Orthorhombic Mg4Sn3 from first principles

The starting structure is a calculated one from the Alexandria database (agm005534456).

The geometry is from r2SCAN (our DFT code, 500 eV cutoff) under symmetry constraints. Values from PBEsol (our DFT code) and the machine-learned potential MACE-MPA-0 follow a separate relaxation.

Computing times, on virtual CPUs of a shared AMD EPYC server
Method | k-points | One run
r2SCAN (our DFT code) | 12×12×12 | 2.1 min on 2 CPUs
r2SCAN (VASP) | 12×12×12 | not given
PBEsol (our DFT code) | 12×12×12 | 2.2 min on 1 CPU
r2SCAN+SOC (our DFT code) | 12×12×12 | 76 s on 6 CPUs
HSE06 (our DFT code) | 11×11×11 | 63 s on 16 CPUs
HSEsol (our DFT code) | 11×11×11 | 65 s on 16 CPUs
MACE-MPA-0 | n/a | under 1 s on 1 CPU
One run is the wall time to compute the 7-atom cell from scratch, at fixed geometry with those k-points, plus any analysis of its bands, orbitals and charges, which differs between methods.

The density of states is a broadened average over interpolated bands, and can be 20% or more from the value at the Fermi level itself.

The crystal is orthorhombic, Immm (No. 71), with a = 3.297 Å, b = 4.331 Å, c = 22.801 Å. Its sites are Mg 4i (0, 0, 0.2871), 4i (0, 0, 0.4276); Sn 2a (0, 0, 0), 4i (0, 0, 0.1495).

Property | Method and value
Formation energy (eV/atom) | r2SCAN gives −0.086, PBEsol gives −0.162, MACE-MPA-0 gives −0.111
Volume per atom (Å³) | r2SCAN gives 23.25, PBEsol gives 23.03, MACE-MPA-0 gives 23.84
Bulk modulus (GPa) | PBEsol gives 48, MACE-MPA-0 gives 45
Density of states at E_F (states/eV per atom) | r2SCAN gives 0.35, PBEsol gives 0.39
Highest phonon at Γ (cm⁻¹) | PBEsol gives 228, MACE-MPA-0 gives 203

It has no band gap in r2SCAN. It has none in HSE06 or HSEsol either.

At 0 K, PBEsol finds no imaginary vibration at the zone centre.